Relaxed structures: Mg2ZnSSe2

In Mg2ZnSSe2, one Se atom in 16 was replaced by As, Sb or Te. All runs used one cell of 48 atoms, in which the atoms and the lattice relaxed.

As substituting for Se in Mg2ZnSSe2 (Cmc21), 1 in 16, spin-polarized, relaxed in HSE06:
48
Lattice="-0.0361 7.1231 6.5731 -0.0371 -7.1048 6.5533 12.3891 0.0009 -0.0694" pbc="T T T"
Se 10.383 -1.297 2.502
S 6.154 -1.102 2.483
S 0.014 2.48 2.467
Se 1.955 -1.235 2.553
Se 4.184 2.31 2.573
As 8.115 2.367 2.656
Mg 10.433 1.195 3.065
Mg 4.18 -2.312 3.268
Mg 8.134 -2.315 3.252
Mg 1.968 1.238 3.274
Zn -0.003 -2.491 3.385
Zn 6.197 1.091 3.41
S 12.35 -2.451 5.681
Se 10.323 1.273 5.688
S 6.203 -5.997 5.775
Se 1.976 -5.869 5.824
Se 10.437 -5.898 5.784
Se 4.168 -2.318 5.845
Se 8.132 -2.319 5.846
S 6.127 1.088 5.784
Se 1.931 1.241 5.85
S -0.031 4.65 5.755
Se 8.132 4.818 5.826
Se 4.18 4.808 5.855
Mg 8.243 -4.81 6.465
Mg 10.371 -1.202 6.464
Mg 8.111 2.332 6.515
Mg 10.379 5.845 6.504
Mg 1.946 5.88 6.549
Mg 4.2 -4.79 6.559
Mg 1.943 -1.237 6.553
Mg 4.16 2.328 6.561
Zn 12.321 2.469 6.576
Zn 0.017 -4.62 6.665
Zn 6.132 -1.077 6.685
Zn 6.161 6.042 6.697
Se 10.362 -1.19 9.044
S 6.104 -1.038 9.044
S -0.049 2.467 9.02
Se 1.934 -1.235 9.126
Se 4.148 2.34 9.138
Se 8.128 2.332 9.105
Mg 4.162 -2.322 9.833
Mg 8.109 -2.219 9.789
Mg 1.927 1.241 9.821
Mg 10.372 1.266 9.777
Zn 12.326 -2.448 9.874
Zn 6.136 1.126 9.965

As substituting for Se in Mg2ZnSSe2 (Cmc21), 1 in 16, spin-polarized, relaxed in PBEsol:
48
Lattice="-0.0422 7.0932 6.5087 -0.0457 -7.0676 6.481 12.3414 0.0031 -0.0828" pbc="T T T"
S 6.123 -1.076 2.446
S 0.02 2.493 2.434
Se 10.349 -1.304 2.484
Se 1.924 -1.239 2.53
Se 4.193 2.282 2.559
As 8.075 2.352 2.654
Mg 10.386 1.201 2.972
Mg 4.158 -2.298 3.221
Mg 8.089 -2.31 3.201
Mg 1.96 1.233 3.232
Zn -0.006 -2.492 3.347
Zn 6.192 1.075 3.376
S 12.293 -2.451 5.593
Se 10.284 1.294 5.6
S 12.302 4.621 5.601
S 6.175 -5.979 5.697
Se 10.402 -5.852 5.729
S 6.085 1.062 5.712
Se 1.946 -5.822 5.764
Se 4.158 -2.292 5.793
Se 8.069 -2.303 5.793
Se 1.891 1.249 5.802
Se 4.176 4.802 5.807
Se 8.077 4.823 5.776
Mg 8.198 -4.791 6.445
Mg 10.318 -1.188 6.354
Mg 8.059 2.33 6.408
Mg 10.337 5.822 6.426
Mg 4.183 -4.766 6.474
Mg 1.923 -1.231 6.475
Mg 4.133 2.32 6.483
Zn 12.255 2.476 6.49
Mg 1.93 5.857 6.465
Zn 0.011 -4.584 6.594
Zn 6.104 -1.064 6.619
Zn 6.129 6.036 6.631
S 12.277 2.479 8.829
Se 10.334 -1.179 8.933
S 6.078 -1.013 8.942
Se 1.907 -1.239 9.043
Se 8.068 2.313 8.997
Se 4.141 2.322 9.055
Mg 4.148 -2.309 9.717
Mg 8.081 -2.203 9.67
Mg 1.906 1.242 9.7
Mg 10.318 1.274 9.662
Zn 12.267 -2.433 9.752
Zn 6.111 1.117 9.862

As substituting for Se in Mg2ZnSSe2 (Cmc21), 1 in 16, spin-polarized, relaxed in r2SCAN:
48
Lattice="-0.0369 7.0989 6.5589 -0.0375 -7.0815 6.54 12.3578 0.0005 -0.0705" pbc="T T T"
Se 10.363 -1.299 2.498
Se 1.942 -1.238 2.55
S 6.137 -1.09 2.47
S 0.013 2.478 2.456
Se 4.183 2.293 2.571
As 8.091 2.353 2.649
Mg 10.402 1.191 3.06
Mg 8.112 -2.309 3.244
Mg 4.169 -2.303 3.263
Mg 1.963 1.233 3.268
Zn -0.004 -2.489 3.379
Zn 6.197 1.087 3.402
S 12.318 -2.452 5.661
Se 10.303 1.275 5.678
S -0.032 4.628 5.734
S 6.187 -5.984 5.755
Se 10.413 -5.872 5.772
Se 1.964 -5.843 5.814
Se 4.163 -2.306 5.835
Se 8.102 -2.306 5.833
S 6.108 1.075 5.762
Se 1.917 1.241 5.839
Se 4.176 4.798 5.843
Se 8.104 4.809 5.814
Mg 10.343 -1.2 6.449
Mg 4.19 -4.775 6.547
Mg 8.219 -4.793 6.472
Mg 1.937 -1.234 6.54
Mg 4.148 2.32 6.547
Mg 8.087 2.325 6.499
Mg 10.353 5.827 6.49
Mg 1.94 5.86 6.535
Zn 12.29 2.466 6.562
Zn 0.014 -4.602 6.653
Zn 6.117 -1.069 6.672
Zn 6.144 6.027 6.684
Se 10.342 -1.192 9.025
S 6.089 -1.029 9.017
S -0.05 2.464 8.993
Se 1.922 -1.237 9.109
Se 4.145 2.326 9.121
Se 8.099 2.317 9.084
Mg 4.152 -2.316 9.812
Mg 8.088 -2.215 9.768
Mg 1.921 1.237 9.801
Mg 10.343 1.261 9.756
Zn 12.295 -2.446 9.852
Zn 6.121 1.117 9.946

Sb substituting for Se in Mg2ZnSSe2 (Cmc21), 1 in 16, spin-polarized, relaxed in HSE06:
48
Lattice="-0.0352 7.1422 6.5875 -0.0444 -7.1277 6.572 12.434 0.0081 -0.0755" pbc="T T T"
Se 10.447 -1.325 2.503
S 6.129 -1.13 2.487
S 0.044 2.491 2.469
Se 1.954 -1.239 2.563
Se 4.175 2.314 2.582
Sb 8.16 2.385 2.625
Mg 10.591 1.141 3.123
Mg 8.155 -2.291 3.221
Mg 4.166 -2.333 3.292
Mg 1.98 1.238 3.285
Zn 0.012 -2.516 3.405
Zn 6.135 1.039 3.461
Se 10.498 -5.916 5.748
Se 10.369 1.277 5.734
S 6.197 -6.016 5.762
Se 1.98 -5.895 5.848
S -0.037 -2.466 5.773
Se 8.155 -2.288 5.813
S 6.121 1.086 5.832
S -0.029 4.659 5.77
Se 4.174 -2.332 5.872
Se 1.931 1.233 5.863
Se 4.193 4.82 5.867
Se 8.165 4.859 5.882
Mg 8.274 -4.81 6.284
Mg 10.406 -1.213 6.481
Mg 8.126 2.344 6.524
Mg 10.433 5.882 6.519
Mg 4.205 -4.809 6.584
Mg 1.945 -1.246 6.581
Mg 4.152 2.338 6.583
Zn 12.377 2.484 6.591
Mg 1.955 5.89 6.567
Zn 0.015 -4.641 6.681
Zn 6.144 -1.089 6.708
Zn 6.166 6.072 6.716
S -0.024 2.472 9.04
Se 10.418 -1.171 9.06
S 6.102 -1.02 9.066
Se 8.147 2.347 9.131
Se 1.94 -1.25 9.156
Se 4.13 2.35 9.158
Mg 10.428 1.29 9.758
Mg 4.176 -2.337 9.862
Mg 8.141 -2.089 9.868
Mg 1.928 1.223 9.859
Zn -0.063 -2.46 9.975
Zn 6.12 1.147 9.964

Sb substituting for Se in Mg2ZnSSe2 (Cmc21), 1 in 16, spin-polarized, relaxed in PBEsol:
48
Lattice="-0.039 7.1118 6.5281 -0.0564 -7.087 6.5014 12.3877 0.0152 -0.0899" pbc="T T T"
S 0.048 2.509 2.433
Se 10.41 -1.325 2.487
Se 1.92 -1.238 2.537
S 6.092 -1.102 2.452
Se 4.182 2.29 2.567
Sb 8.112 2.381 2.617
Mg 10.555 1.152 3.045
Mg 4.138 -2.316 3.249
Mg 8.107 -2.282 3.168
Mg 1.97 1.236 3.241
Zn 0.008 -2.512 3.369
Zn 6.122 1.024 3.429
S 12.341 -2.449 5.611
S 6.169 -5.994 5.685
Se 10.475 -5.868 5.682
Se 10.328 1.303 5.653
S -0.036 4.625 5.702
Se 1.952 -5.846 5.793
Se 4.164 -2.301 5.823
Se 8.093 -2.27 5.76
S 6.079 1.062 5.764
Se 1.891 1.242 5.813
Se 4.193 4.813 5.82
Se 8.114 4.87 5.85
Mg 8.24 -4.794 6.254
Mg 10.352 -1.196 6.372
Mg 8.072 2.346 6.417
Mg 10.397 5.864 6.449
Mg 4.189 -4.78 6.502
Mg 1.925 -1.237 6.509
Mg 4.124 2.33 6.508
Zn 12.314 2.494 6.507
Mg 1.941 5.865 6.486
Zn 0.009 -4.602 6.609
Zn 6.118 -1.076 6.644
Zn 6.133 6.07 6.656
Se 10.388 -1.154 8.95
S -0.037 2.485 8.935
S 6.076 -0.994 8.967
Se 8.086 2.331 9.028
Se 1.912 -1.25 9.078
Se 4.119 2.335 9.078
Mg 10.376 1.305 9.638
Mg 1.906 1.226 9.749
Zn 12.31 -2.427 9.782
Mg 4.16 -2.319 9.751
Mg 8.116 -2.055 9.773
Zn 6.094 1.141 9.865

Sb substituting for Se in Mg2ZnSSe2 (Cmc21), 1 in 16, spin-polarized, relaxed in r2SCAN:
48
Lattice="-0.0356 7.119 6.5759 -0.0471 -7.104 6.5599 12.404 0.0101 -0.0785" pbc="T T T"
Se 10.426 -1.325 2.499
S 6.108 -1.118 2.474
S 0.042 2.49 2.457
Se 1.94 -1.24 2.559
Se 4.173 2.299 2.58
Sb 8.132 2.376 2.614
Mg 10.566 1.138 3.12
Mg 8.131 -2.284 3.21
Mg 4.152 -2.324 3.289
Mg 1.974 1.233 3.279
Zn 0.01 -2.513 3.4
Zn 6.13 1.034 3.456
S 6.182 -6.001 5.742
Se 10.48 -5.889 5.732
Se 10.349 1.282 5.724
Se 1.968 -5.87 5.839
S -0.039 -2.465 5.755
Se 8.124 -2.274 5.799
S 6.101 1.075 5.813
S -0.029 4.637 5.75
Se 4.169 -2.319 5.864
Se 1.917 1.234 5.853
Se 4.19 4.81 5.856
Se 8.138 4.855 5.876
Mg 8.256 -4.794 6.291
Mg 10.376 -1.209 6.465
Mg 8.101 2.34 6.504
Mg 10.41 5.867 6.507
Mg 4.195 -4.794 6.572
Mg 1.938 -1.242 6.57
Mg 4.139 2.331 6.572
Zn 12.346 2.484 6.577
Mg 1.95 5.871 6.554
Zn 0.012 -4.623 6.669
Zn 6.129 -1.081 6.696
Zn 6.148 6.061 6.705
Se 10.396 -1.17 9.041
S 6.085 -1.009 9.041
S -0.026 2.471 9.014
Se 1.926 -1.251 9.141
Se 4.125 2.338 9.143
Se 8.117 2.334 9.108
Mg 10.399 1.289 9.736
Mg 4.164 -2.33 9.843
Mg 1.922 1.22 9.843
Mg 8.12 -2.077 9.855
Zn 6.105 1.141 9.947
Zn -0.066 -2.456 9.956

Te substituting for Se in Mg2ZnSSe2 (Cmc21), 1 in 16, relaxed in HSE06:
48
Lattice="0.0027 7.105 6.6058 -0.0072 -7.1083 6.6094 12.4117 0.0086 -0.0042" pbc="T T T"
S 6.155 -1.116 2.501
S 0.03 2.463 2.497
Se 10.453 -1.259 2.585
Se 1.981 -1.241 2.591
Se 4.189 2.311 2.59
Te 8.199 2.323 2.565
Mg 4.194 -2.33 3.324
Mg 8.181 -2.285 3.26
Mg 1.986 1.233 3.309
Zn 0.016 -2.487 3.441
Mg 10.556 1.183 3.371
Zn 6.112 1.031 3.475
S 6.175 -6.017 5.767
Se 10.45 -5.864 5.839
S 0.002 -2.467 5.813
Se 8.189 -2.27 5.837
S 6.176 1.088 5.838
S 0.006 4.641 5.806
Se 1.986 -5.877 5.902
Se 4.21 -2.322 5.904
Se 1.982 1.228 5.89
Se 10.438 1.239 5.939
Se 4.219 4.791 5.887
Se 8.199 4.827 5.944
Mg 8.191 -4.777 6.414
Mg 4.216 -4.798 6.619
Mg 1.98 -1.245 6.624
Mg 10.426 -1.25 6.615
Mg 4.2 2.318 6.616
Mg 8.179 2.32 6.588
Mg 1.988 5.86 6.613
Mg 10.451 5.891 6.613
Zn 0 -4.644 6.731
Zn 6.198 -1.094 6.736
Zn 0.017 2.471 6.742
Zn 6.187 6.041 6.739
S 6.183 -1.073 9.105
S 0.027 2.459 9.108
Se 1.987 -1.251 9.203
Se 10.445 -1.215 9.193
Se 4.185 2.316 9.19
Se 8.183 2.322 9.187
Mg 4.221 -2.322 9.918
Mg 1.979 1.217 9.931
Mg 10.446 1.263 9.868
Zn 0.002 -2.475 10.045
Mg 8.193 -2.163 9.983
Zn 6.17 1.101 10.004

Te substituting for Se in Mg2ZnSSe2 (Cmc21), 1 in 16, relaxed in PBEsol:
48
Lattice="0.0034 7.0645 6.5459 -0.009 -7.0689 6.5506 12.3695 0.0108 -0.0052" pbc="T T T"
S 6.128 -1.091 2.468
Te 8.157 2.301 2.545
S 0.027 2.468 2.462
Se 10.434 -1.262 2.573
Se 1.956 -1.246 2.578
Se 4.19 2.285 2.579
Mg 8.149 -2.265 3.214
Mg 4.178 -2.316 3.29
Mg 1.974 1.229 3.27
Mg 10.524 1.181 3.34
Zn 0.016 -2.483 3.416
Zn 6.094 1.017 3.447
S 6.153 -6 5.706
S 0.006 4.597 5.743
Se 10.433 -5.817 5.79
S 0.002 -2.47 5.752
Se 8.144 -2.24 5.787
S 6.152 1.064 5.775
Se 1.957 1.232 5.845
Se 4.223 4.777 5.843
Se 1.962 -5.831 5.864
Se 4.211 -2.297 5.865
Se 10.417 1.245 5.904
Se 8.157 4.814 5.91
Mg 8.163 -4.747 6.334
Mg 10.391 -1.247 6.548
Mg 4.185 2.304 6.548
Mg 8.146 2.304 6.519
Mg 1.98 5.823 6.545
Mg 10.421 5.861 6.546
Mg 4.204 -4.774 6.555
Mg 1.969 -1.24 6.559
Zn -0.002 -4.608 6.674
Zn 6.177 -1.079 6.679
Zn 0.018 2.468 6.686
Zn 6.165 6.02 6.682
S 6.163 -1.053 9.012
S 0.03 2.462 9.016
Se 1.963 -1.258 9.132
Se 10.425 -1.222 9.121
Se 4.185 2.29 9.118
Se 8.136 2.296 9.116
Mg 4.21 -2.308 9.82
Mg 1.969 1.209 9.838
Mg 10.413 1.26 9.762
Mg 8.164 -2.146 9.894
Zn 6.147 1.084 9.917
Zn 0.001 -2.473 9.96

Te substituting for Se in Mg2ZnSSe2 (Cmc21), 1 in 16, relaxed in r2SCAN:
48
Lattice="0.0032 7.081 6.5928 -0.0082 -7.0848 6.5969 12.3859 0.0099 -0.0047" pbc="T T T"
S 6.139 -1.105 2.489
S 0.03 2.462 2.484
Se 10.438 -1.261 2.582
Se 1.969 -1.243 2.588
Se 4.185 2.297 2.588
Te 8.175 2.31 2.56
Mg 4.183 -2.323 3.319
Mg 8.163 -2.275 3.253
Mg 1.981 1.229 3.305
Zn 0.016 -2.484 3.437
Mg 10.536 1.179 3.366
Zn 6.099 1.024 3.469
S 6.16 -6.004 5.748
Se 10.436 -5.838 5.828
S 0.003 -2.465 5.795
Se 8.165 -2.253 5.826
S 6.162 1.078 5.819
S 0.006 4.618 5.787
Se 1.974 -5.852 5.893
Se 4.208 -2.309 5.896
Se 1.97 1.229 5.881
Se 10.423 1.242 5.93
Se 4.218 4.781 5.877
Se 8.176 4.819 5.936
Mg 8.174 -4.759 6.398
Mg 4.206 -4.783 6.609
Mg 1.975 -1.241 6.612
Mg 10.404 -1.245 6.603
Mg 4.19 2.311 6.604
Mg 8.161 2.313 6.577
Mg 1.984 5.839 6.6
Mg 10.431 5.873 6.6
Zn 0 -4.624 6.72
Zn 6.184 -1.085 6.724
Zn 0.017 2.468 6.731
Zn 6.174 6.027 6.727
S 6.17 -1.063 9.079
S 0.028 2.457 9.083
Se 1.975 -1.253 9.187
Se 10.43 -1.216 9.177
Se 4.183 2.302 9.175
Se 8.158 2.308 9.172
Mg 10.424 1.261 9.848
Mg 4.212 -2.315 9.899
Mg 1.975 1.212 9.912
Zn 0.001 -2.473 10.027
Mg 8.176 -2.152 9.966
Zn 6.156 1.093 9.986
